Crystal record: Sr2FeGaF9 (P21)

The starting structure is that of Ba2CuAlF9 (P21), with Cu replaced by Fe, Al replaced by Ga, and Ba replaced by Sr.

Method
VASP relaxed the atoms and the lattice in PBE+U, with PBE PAW potentials (F, Fe_pv, Ga_d, Sr_sv), a 520 eV cutoff, Gaussian smearing of 0.05 eV, U = 5.3 eV on Fe d and 4×3×3 k-points along the computed cell's own vectors. r2SCAN was run once at that geometry, with no U, from the same starting spins. The spins are collinear and spin–orbit coupling is left out, so no moment has an orbital part. An atom's moment is the part within a sphere round it, so the atoms' moments needn't add up to the cell's. In a test, such moments on V to Ni lay typically 0.2 to 0.4 μB from measured ordered moments. In a test, a search of spin orders like the one below ended with antiparallel spins for three in four known antiferromagnets, and with parallel ones for seven in eight ferromagnets.

Computing times, on virtual CPUs of a shared server
Method | k-points | Work | Runs | Total CPU time
PBE+U (VASP) | 4×3×3 | 1 cell of 26 atoms, relaxed | 6 | 20 h
r2SCAN (VASP) | 4×3×3 | 1 cell of 26 atoms, fixed geometry | 1 | 2.6 h
A total includes any relaxation, mostly from another method's geometry, and further runs for band edges, spin states, other properties or references, whose cells and meshes can differ.

The PBE+U formation energy is against the pure elements, each relaxed by the same method but with no U on Fe. It includes the fitted corrections of Wang et al. (2021) that the Materials Project uses: −0.462 eV for each F and −2.256 eV for each Fe. In a test on known compounds, such values lay typically 0.05 eV per atom from measured enthalpies, and over 0.18 in one case of ten. It doesn't show whether the crystal is stable against other compounds.

Structure
The crystal is monoclinic, P21 (No. 4), with a = 5.758 Å, b = 7.575 Å, c = 8.680 Å, β = 92.7°. These and the sites are of the conventional cell, and the computed one has 26 atoms.

Element | Site | Position | Spin moment in PBE+U (μB) | Spin moment in r2SCAN (μB)
F | 2a | 0.0591, 0.8778, 0.1652 | 0.02 | 0.03
F | 2a | 0.0186, 0.7240, 0.7130 | 0.00 | 0.00
F | 2a | 0.4276, 0.2844, 0.8067 | 0.02 | 0.04
F | 2a | 0.5284, 0.1565, 0.2793 | 0.00 | 0.00
F | 2a | 0.1436, 0.5209, 0.0809 | 0.04 | 0.06
F | 2a | 0.2384, 0.8013, 0.4630 | 0.02 | 0.03
F | 2a | 0.0894, 0.0669, 0.6282 | 0.01 | 0.01
F | 2a | 0.6466, 0.4304, 0.1106 | 0.00 | 0.00
F | 2a | 0.4326, 0.4800, 0.3866 | 0.02 | 0.02
Fe | 2a | 0.2637, 0.6737, 0.2479 | 3.77 | 3.68
Ga | 2a | 0.7105, 0.3679, 0.3164 | 0.00 | 0.00
Sr | 2a | 0.2103, 0.1879, 0.0431 | 0.00 | 0.00
Sr | 2a | 0.1788, 0.4283, 0.6136 | 0.00 | 0.00

Results
Net spin moment of the 26-atom cell: PBE+U gives 8.00 μB, r2SCAN gives 8.00 μB
Formation energy: PBE+U gives −3.450 eV/atom
Volume: PBE+U gives 14.55 Å³ per atom

In PBE+U the state given has parallel spins, and a gap at the computed k-points. Its spins started with sizes of 5 μB on Fe. The crystal was first relaxed from a start with parallel spins, and one other pattern of signs was then tried at that geometry. The first state is the one given. The other had antiparallel spins that cancel, and lay within 1 meV per atom of Fe of it, above or below. So small a difference leaves the true order open. The relaxation kept the symmetry of the atoms and their starting spins. Any distortions of under 0.02 Å were then averaged out.